Relaxed structures: V2Pd9Bi

One point defect at a time was put into V2Pd9Bi: Pd vacancy (site 1 of 4); V-on-Pd antisite (site 2 of 4); Pd vacancy (site 4 of 4). The perfect cell has 24 atoms. Its lattice was held, and the atoms relaxed.

V2Pd9Bi (P4/mmm), spin-polarized, relaxed in r2SCAN:
{"group": "P4/mmm", "cell": {"a": 3.959, "c": 11.868}, "sites": [["Bi", "1a", 0, 0, 0], ["Pd", "1c", 0.5, 0.5, 0], ["Pd", "2e", 0, 0.5, 0.5], ["Pd", "2h", 0.5, 0.5, 0.3394], ["Pd", "4i", 0, 0.5, 0.1808], ["V", "2g", 0, 0, 0.3403]]}

A neutral Pd vacancy (site 1 of 4) in V2Pd9Bi (P4/mmm), 24-atom cell, spin-polarized, relaxed in r2SCAN:
{"group": "I4/mmm", "cell": {"a": 5.598, "c": 23.736}, "sites": [["Bi", "4c", 0, 0.5, 0], ["Pd", "2b", 0, 0, 0.5], ["Pd", "4e", 0, 0, 0.1685], ["Pd", "4e", 0, 0, 0.3304], ["Pd", "8f", 0.25, 0.25, 0.25], ["Pd", "16m", 0.2496, 0.2496, 0.4113], ["V", "8g", 0, 0.5, 0.1694]]}

A neutral Pd vacancy (site 1 of 4) in V2Pd9Bi (P4/mmm), 24-atom cell, spin-polarized, relaxed in PBEsol:
{"group": "I4/mmm", "cell": {"a": 5.524, "c": 23.628}, "sites": [["Bi", "4c", 0, 0.5, 0], ["Pd", "2b", 0, 0, 0.5], ["Pd", "4e", 0, 0, 0.1698], ["Pd", "4e", 0, 0, 0.329], ["Pd", "8f", 0.25, 0.25, 0.25], ["Pd", "16m", 0.2487, 0.2487, 0.4086], ["V", "8g", 0, 0.5, 0.1685]]}

A neutral V-on-Pd antisite (site 2 of 4) in V2Pd9Bi (P4/mmm), 24-atom cell, spin-polarized, relaxed in r2SCAN:
{"group": "Fmmm", "cell": {"a": 7.917, "b": 7.917, "c": 23.736}, "sites": [["Bi", "8d", 0.25, 0, 0.25], ["Pd", "4b", 0, 0, 0.5], ["Pd", "8c", 0, 0.25, 0.25], ["Pd", "8e", 0.25, 0.25, 0], ["Pd", "8i", 0, 0, 0.1599], ["Pd", "8i", 0, 0, 0.3408], ["Pd", "16j", 0.25, 0.25, 0.1591], ["Pd", "16m", 0, 0.2407, 0.0791], ["V", "4a", 0, 0, 0], ["V", "16n", 0.2406, 0, 0.4183]]}

A neutral V-on-Pd antisite (site 2 of 4) in V2Pd9Bi (P4/mmm), 24-atom cell, spin-polarized, relaxed in PBEsol:
{"group": "Fmmm", "cell": {"a": 7.812, "b": 7.812, "c": 23.628}, "sites": [["Bi", "8d", 0.25, 0, 0.25], ["Pd", "4b", 0, 0, 0.5], ["Pd", "8c", 0, 0.25, 0.25], ["Pd", "8e", 0.25, 0.25, 0], ["Pd", "8i", 0, 0, 0.1575], ["Pd", "8i", 0, 0, 0.3434], ["Pd", "16j", 0.25, 0.25, 0.1568], ["Pd", "16m", 0, 0.2454, 0.078], ["V", "4a", 0, 0, 0], ["V", "16n", 0.2404, 0, 0.0778]]}

A neutral Pd vacancy (site 4 of 4) in V2Pd9Bi (P4/mmm), 24-atom cell, spin-polarized, relaxed in PBEsol:
23
Lattice="-3.906 3.906 0 -3.906 -3.906 0 3.906 0 11.8141" pbc="T T T"
Bi -3.906 -3.707 0.151
Bi -3.906 -0.199 0.151
Pd -5.859 0 2.162
Pd -1.953 0 2.162
Pd -3.906 1.953 2.3
Pd -2.135 -1.953 3.97
V -3.906 -0.014 4.009
V 0 0.014 4.009
Pd -1.771 1.953 3.97
Pd -3.906 1.953 5.755
Pd -5.859 0 5.87
Pd -1.953 0 5.87
Pd 0 1.953 5.988
Pd -1.861 -1.953 7.763
V -3.906 0.008 7.834
V 0 -0.008 7.834
Pd -2.045 1.953 7.763
Pd 0 1.953 9.534
Pd -1.953 0 9.639
Pd 1.953 0 9.639
Pd 0 -1.953 9.712
Pd -1.722 1.953 11.756
Pd 1.722 1.953 11.756
